Tetragonal CoAu3Zn4 from first principles

This crystal was derived from NiAu3Zn4 (P4/mmm) by replacing Ni by Co.

Method
Structure relaxed by r2SCAN in our DFT code. Relaxed separately: the hybrid HSE06 (our DFT code), PBEsol (our DFT code) and the machine-learned potential MACE-MPA-0.

Computing times, on virtual CPUs of a shared AMD EPYC server
Method | k-points | One run
r2SCAN (our DFT code) | 11×11×3 | 44 s on 1 CPU
PBEsol (our DFT code) | 11×11×3 | 30 s on 1 CPU
SCAN+rVV10 (VASP) | 11×11×3 | not given
r2SCAN+rVV10 (our DFT code) | 11×11×3 | 75 s on 1 CPU
HSE06 (our DFT code) | 9×9×3 | 44 s on 4 CPUs
MACE-MPA-0 | n/a | under 1 s on 1 CPU
PBEsol+DMFT (w2dynamics) | 12×12×4 | not given
One run is the wall time to compute the 8-atom cell from scratch, at fixed geometry with those k-points, plus any analysis of its bands, orbitals and charges, which differs between methods. DMFT's k-points and times are for primitive cells, which can have fewer atoms, and one run covers its bands and all the iterations of its loop.

The properties listed below are for a state with no moment on Co. HSE06 tends to make a metal's bands too wide and its moments too large, so a GGA is often nearer to measurement. The density of states is a broadened average over interpolated bands, and can be 20% or more from the value at the Fermi level itself.

Structure
The crystal is tetragonal (P4/mmm). Its primitive cell in JSON:
{"lattice_angstrom": [[2.9929, 0.0, 0.0], [0.0, 2.9929, 0.0], [0.0, 0.0, 12.9792]], "species": ["Co", "Zn", "Zn", "Zn", "Zn", "Au", "Au", "Au"], "fractional": [[0.0, 0.0, 0.0], [0.5, 0.5, 0.1007], [0.5, 0.5, 0.8993], [0.5, 0.5, 0.3662], [0.5, 0.5, 0.6338], [0.0, 0.0, 0.5], [0.0, 0.0, 0.2327], [0.0, 0.0, 0.7673]]}

Properties
Property | r2SCAN | HSE06 | PBEsol | MACE-MPA-0
Formation energy (eV/atom) | −0.120 | −0.096 | −0.158 | −0.146
Volume per atom (Å³) | 14.53 | 14.77 | 14.29 | 15.12
Bulk modulus (GPa) | n/a | n/a | 152 | 117
Density of states at E_F (states/eV per atom) | 0.32 | 0.22 | 0.36 | n/a
Highest phonon at Γ (cm⁻¹) | 231 | 230 | 235 | 184

It has no band gap in r2SCAN. It has none in HSE06 either. Dynamical mean-field theory (PBEsol+DMFT in w2dynamics; U = 7.3 eV and J = 0.88 eV on Co d) describes the paramagnet at 600 K. Such results depend on U and J. The paramagnet is a Fermi liquid. It has a mass enhancement of 1.4 and no large unscreened d moment.

Stability
At 0 K, r2SCAN finds no imaginary vibration at the zone centre.